Computed properties of MgNiC2 (P4/nmm)

MgNiC2 was derived from ScNiC2 (P4/nmm) by replacing Sc by Mg.

How was it computed?
We optimised the atoms and lattice with plane-wave r2SCAN, keeping the symmetry. For comparison we relaxed it with PBEsol and the machine-learned potential PET-OMat-S.

Computing times, on virtual CPUs of a shared AMD EPYC server
Method | k-points | One run
r2SCAN | 12×12×6 | 61 s on 1 CPU
PBEsol | 12×12×6 | 41 s on 1 CPU
r2SCAN (second run) | 12×12×6 | 36 s on 1 CPU
HSE06 | 11×11×6 | 42 s on 8 CPUs
PET-OMat-S | n/a | under 1 s on 1 CPU
PBEsol+DMFT (w2dynamics) | 14×14×6 | not given
One run is the wall time to compute the 8-atom cell from scratch, at fixed geometry with those k-points, plus any analysis of its bands, orbitals and charges, which differs between methods. DMFT's k-points and times are for primitive cells, which can have fewer atoms, and one run covers its bands and all the iterations of its loop.

The properties listed below are for a state with no moment on Ni. The formation energy's elemental references include diamond-cubic C.

Where are the atoms?
The crystal is tetragonal, P4/nmm (No. 129, origin choice 1), with a = 3.345 Å, c = 7.344 Å. Its sites are C 2c (0, 1/2, 0.337), 2c (0, 1/2, 0.156); Mg 2c (1/2, 0, 0.358); Ni 2a (0, 0, 0). Mg has 5 C at 2.24 to 2.37 Å.

What is known of its stability?
At 0 K, PBEsol finds no imaginary vibration at the zone centre. In r2SCAN it is unstable against its elements.

What does the calculation predict?
Property | Method and value
Formation energy (eV/atom) | r2SCAN gives 0.131, PBEsol gives 0.204, PET-OMat-S gives 0.202
Volume per atom (Å³) | r2SCAN gives 10.27, PBEsol gives 10.20, PET-OMat-S gives 10.46
Bulk modulus (GPa) | r2SCAN gives 152, PBEsol gives 152, PET-OMat-S gives 135
Shear modulus (GPa) | r2SCAN gives 72, PBEsol gives 69, PET-OMat-S gives 55
Debye temperature from elasticity (K) | r2SCAN gives 624, PBEsol gives 612, PET-OMat-S gives 548
Highest TO phonon at Γ (cm⁻¹) | PBEsol gives 1520, PET-OMat-S gives 1475

It has no band gap in r2SCAN. Dynamical mean-field theory (PBEsol+DMFT in w2dynamics; U = 8.5 eV and J = 0.93 eV on Ni d) describes the paramagnet at 600 K. Such results depend on U and J. The paramagnet is a Fermi liquid. It has a mass enhancement of 1.2 and no large unscreened d moment.